Tetragonal Fe5Co2PtNi2 from first principles

The starting structure is that of CoFe (Pm-3m), with 2/5 of the Co replaced by Ni and 1/5 of the Co replaced by Pt in one ordered arrangement.

Method
PBEsol: plane-wave DFT, gave the structure
SevenNet-0: machine-learned potential, relaxed for itself
r2SCAN: meta-GGA DFT, relaxed for itself

Computing times, on virtual CPUs of a shared Intel Xeon (Granite Rapids) server
Method | k-points | One run
PBEsol | 13×13×2 | 53 s on 16 CPUs
r2SCAN | 13×13×2 | 94 s on 8 CPUs
SevenNet-0 | n/a | under 1 s on 1 CPU
One run is the wall time to compute the 10-atom cell from scratch, at fixed geometry with those k-points, plus any analysis of its bands, orbitals and charges, which differs between methods.

The density of states is a broadened average over interpolated bands, and can be 20% or more from the value at the Fermi level itself. Bulk Fe5Co2PtNi2 was computed with parallel spins. At its relaxed geometry under PBEsol, the lower of two antiparallel starts ends within 15 meV per magnetic atom, so the true order is left open. The k-mesh alone can make changes of about 3% in the density of states, so its trend here is hardly resolved.

Structure
The crystal is tetragonal (P4mm). Its primitive cell in extended XYZ format, in Å:
10
Lattice="2.6291 0 0 0 2.6291 0 0 0 16.5644" pbc="T T T"
Fe 0 0 16.417
Fe 0 0 3.145
Fe 0 0 6.942
Fe 0 0 10.051
Fe 0 0 13.133
Co 1.315 1.315 8.554
Co 1.315 1.315 11.565
Ni 1.315 1.315 1.494
Ni 1.315 1.315 14.761
Pt 1.315 1.315 5.041

Properties
Property | Method and value
Formation energy (eV/atom) | PBEsol gives −0.020, SevenNet-0 gives −0.058
Bulk modulus (GPa) | SevenNet-0 gives 132
Density of states within 0.4 eV of E_F (states/eV per atom) | PBEsol gives 0.94, r2SCAN gives 0.69

The force field EAM has no result, as it relaxes the crystal to another structure.

Stability
At 0 K, SevenNet-0 finds no imaginary vibration at the zone centre.